Relaxed structures: Ag2CeN2

Biaxial strain was applied to Ag2CeN2 in the (0001) plane. Positive strain is tensile. The atoms and the rest of the lattice relaxed, so that the only stress is the imposed one.

Ag2CeN2 (P-3m1), relaxed in r2SCAN+D3(BJ) (VASP):
{"group": "P-3m1", "cell": {"a": 3.622, "c": 6.55}, "sites": [["Ag", "2d", "1/3", "2/3", 0.3627], ["Ce", "1a", 0, 0, 0], ["N", "2d", "1/3", "2/3", 0.8224]]}

Ag2CeN2 (P-3m1), relaxed in r2SCAN-L (VASP):
{"group": "P-3m1", "cell": {"a": 3.635, "c": 6.701}, "sites": [["Ag", "2d", "1/3", "2/3", 0.3611], ["Ce", "1a", 0, 0, 0], ["N", "2d", "1/3", "2/3", 0.8261]]}

Ag2CeN2 (P-3m1), -2.4% biaxial strain in the (0001) plane, relaxed in r2SCAN (VASP):
{"group": "P-3m1", "cell": {"a": 3.543, "c": 6.866}, "sites": [["Ag", "2d", "1/3", "2/3", 0.3609], ["Ce", "1a", 0, 0, 0], ["N", "2d", "1/3", "2/3", 0.826]]}

Ag2CeN2 (P-3m1), -2.4% biaxial strain in the (0001) plane, relaxed in PBEsol (GPAW):
{"group": "P-3m1", "cell": {"a": 3.513, "c": 6.769}, "sites": [["Ag", "2d", "1/3", "2/3", 0.3599], ["Ce", "1a", 0, 0, 0], ["N", "2d", "1/3", "2/3", 0.8233]]}

Ag2CeN2 (P-3m1), -2.4% biaxial strain in the (0001) plane, relaxed in r2SCAN-L (VASP):
{"group": "P-3m1", "cell": {"a": 3.548, "c": 6.95}, "sites": [["Ag", "2d", "1/3", "2/3", 0.3599], ["Ce", "1a", 0, 0, 0], ["N", "2d", "1/3", "2/3", 0.8279]]}

Ag2CeN2 (P-3m1), -1.2% biaxial strain in the (0001) plane, relaxed in r2SCAN (VASP):
{"group": "P-3m1", "cell": {"a": 3.587, "c": 6.743}, "sites": [["Ag", "2d", "1/3", "2/3", 0.3613], ["Ce", "1a", 0, 0, 0], ["N", "2d", "1/3", "2/3", 0.8251]]}

Ag2CeN2 (P-3m1), -1.2% biaxial strain in the (0001) plane, relaxed in PBEsol (GPAW):
{"group": "P-3m1", "cell": {"a": 3.556, "c": 6.642}, "sites": [["Ag", "2d", "1/3", "2/3", 0.3603], ["Ce", "1a", 0, 0, 0], ["N", "2d", "1/3", "2/3", 0.8222]]}

Ag2CeN2 (P-3m1), -1.2% biaxial strain in the (0001) plane, relaxed in r2SCAN-L (VASP):
{"group": "P-3m1", "cell": {"a": 3.591, "c": 6.826}, "sites": [["Ag", "2d", "1/3", "2/3", 0.3604], ["Ce", "1a", 0, 0, 0], ["N", "2d", "1/3", "2/3", 0.8271]]}

Ag2CeN2 (P-3m1), +1.2% biaxial strain in the (0001) plane, relaxed in r2SCAN (VASP):
{"group": "P-3m1", "cell": {"a": 3.674, "c": 6.506}, "sites": [["Ag", "2d", "1/3", "2/3", 0.363], ["Ce", "1a", 0, 0, 0], ["N", "2d", "1/3", "2/3", 0.8231]]}

Ag2CeN2 (P-3m1), +1.2% biaxial strain in the (0001) plane, relaxed in PBEsol (GPAW):
{"group": "P-3m1", "cell": {"a": 3.643, "c": 6.401}, "sites": [["Ag", "2d", "1/3", "2/3", 0.3619], ["Ce", "1a", 0, 0, 0], ["N", "2d", "1/3", "2/3", 0.82]]}

Ag2CeN2 (P-3m1), +1.2% biaxial strain in the (0001) plane, relaxed in r2SCAN-L (VASP):
{"group": "P-3m1", "cell": {"a": 3.679, "c": 6.587}, "sites": [["Ag", "2d", "1/3", "2/3", 0.3619], ["Ce", "1a", 0, 0, 0], ["N", "2d", "1/3", "2/3", 0.8252]]}

Ag2CeN2 (P-3m1), +2.4% biaxial strain in the (0001) plane, relaxed in r2SCAN (VASP):
{"group": "P-3m1", "cell": {"a": 3.717, "c": 6.395}, "sites": [["Ag", "2d", "1/3", "2/3", 0.3644], ["Ce", "1a", 0, 0, 0], ["N", "2d", "1/3", "2/3", 0.8221]]}

Ag2CeN2 (P-3m1), +2.4% biaxial strain in the (0001) plane, relaxed in PBEsol (GPAW):
{"group": "P-3m1", "cell": {"a": 3.686, "c": 6.286}, "sites": [["Ag", "2d", "1/3", "2/3", 0.3632], ["Ce", "1a", 0, 0, 0], ["N", "2d", "1/3", "2/3", 0.8188]]}

Ag2CeN2 (P-3m1), +2.4% biaxial strain in the (0001) plane, relaxed in r2SCAN+D3(BJ) (VASP):
{"group": "P-3m1", "cell": {"a": 3.709, "c": 6.325}, "sites": [["Ag", "2d", "1/3", "2/3", 0.3651], ["Ce", "1a", 0, 0, 0], ["N", "2d", "1/3", "2/3", 0.8205]]}

Ag2CeN2 (P-3m1), +2.4% biaxial strain in the (0001) plane, relaxed in r2SCAN-L (VASP):
{"group": "P-3m1", "cell": {"a": 3.722, "c": 6.472}, "sites": [["Ag", "2d", "1/3", "2/3", 0.3631], ["Ce", "1a", 0, 0, 0], ["N", "2d", "1/3", "2/3", 0.8241]]}

Ag2CeN2 (P-3m1), +2.4% biaxial strain in the (0001) plane, other dimensions held, relaxed in r2SCAN (VASP):
{"group": "P-3m1", "cell": {"a": 3.717, "c": 6.622}, "sites": [["Ag", "2d", "1/3", "2/3", 0.3615], ["Ce", "1a", 0, 0, 0], ["N", "2d", "1/3", "2/3", 0.8265]]}

Ag2CeN2 (P-3m1), +2.4% biaxial strain in the (0001) plane, other dimensions held, relaxed in PBEsol (GPAW):
{"group": "P-3m1", "cell": {"a": 3.686, "c": 6.521}, "sites": [["Ag", "2d", "1/3", "2/3", 0.3604], ["Ce", "1a", 0, 0, 0], ["N", "2d", "1/3", "2/3", 0.8236]]}

Ag2CeN2 (P-3m1), +2.4% biaxial strain in the (0001) plane, other dimensions held, relaxed in r2SCAN-L (VASP):
{"group": "P-3m1", "cell": {"a": 3.722, "c": 6.703}, "sites": [["Ag", "2d", "1/3", "2/3", 0.3602], ["Ce", "1a", 0, 0, 0], ["N", "2d", "1/3", "2/3", 0.8287]]}
